Eu2PrZn2Al10 (Imm2)

The starting structure is that of PrAl4 (Imm2), with the Pr on one of its sites replaced by Eu, and the Al on one of its sites replaced by Zn.

VASP relaxed the atoms and the lattice in PBE+U, with PBE PAW potentials (Al, Zn, Pr_3, Eu), a 520 eV cutoff, Gaussian smearing of 0.1 eV, U = 6 eV on Eu f and 6×6×6 k-points along the computed cell's own vectors. The spins are collinear and spin–orbit coupling is left out, so no moment has an orbital part. An atom's moment is the part within a sphere round it, so the atoms' moments needn't add up to the cell's. In a test, a search of spin orders like the one below ended with antiparallel spins for three in four known antiferromagnets, and with parallel ones for seven in eight ferromagnets.

Computing times, on virtual CPUs of a shared server
Method | k-points | Work | Runs | Total CPU time
PBE+U (VASP) | 6×6×6 | 1 cell of 15 atoms, relaxed | 3 | 3.3 h
A total includes any relaxation, mostly from another method's geometry, and further runs for band edges, spin states, other properties or references, whose cells and meshes can differ.

The 4f electrons of Pr are frozen in the core, as in Pr³⁺, so no computed moment includes theirs. By Hund's rules the free ion has 3.2 μB, from spin and orbit together, and a crystal's field can lower that. The PBE+U formation energy is against the pure elements, each relaxed by the same method, and has no fitted corrections. In a test on known compounds, such values lay typically 0.05 eV per atom from measured enthalpies, and over 0.18 in one case of ten. It doesn't show whether the crystal is stable against other compounds.

The crystal is orthorhombic (Imm2). Its 15-atom cell in extended XYZ format, in Å:
15
Lattice="4.3124 0 0 -2.1562 6.4395 5.6114 2.1562 -6.4395 5.6114" pbc="T T T"
Al 0 0 6.908
Al 0 0 4.33
Al 2.156 0 2.768
Al 2.156 0 8.485
Al 0 2.142 8.488
Al 4.312 -2.142 8.488
Al 0 4.268 6.834
Al 4.312 -4.268 6.834
Al 0 2.183 2.815
Al 4.312 -2.183 2.815
Zn 0 4.307 4.344
Zn 4.312 -4.307 4.344
Pr 0 0 0.002
Eu 2.156 2.137 5.609
Eu 2.156 -2.137 5.609

Spin moments in μB, without the 4f electrons of Pr, in the same order of atoms:
PBE+U: −0.01 −0.01 −0.01 −0.01 −0.01 −0.01 −0.01 −0.01 −0.01 −0.01 −0.01 −0.01 0.00 6.71 6.71

Property | Method and value
Net spin moment of the 15-atom cell, without the 4f electrons of Pr | PBE+U gives 14.04 μB
Formation energy | PBE+U gives −0.323 eV/atom
Volume | PBE+U gives 20.78 Å³ per atom

In PBE+U the state given has parallel spins, and no gap or one of under 0.1 eV. Its spins started with sizes of 7 μB on Eu. The crystal was first relaxed from a start with parallel spins, and one other pattern of signs was then tried at that geometry. The first state is the one given. The other had antiparallel spins that cancel, and lay 2 meV per atom of Eu above it. So small a difference leaves the true order open. The relaxation kept the symmetry of the atoms and their starting spins. Any distortions of under 0.02 Å were then averaged out.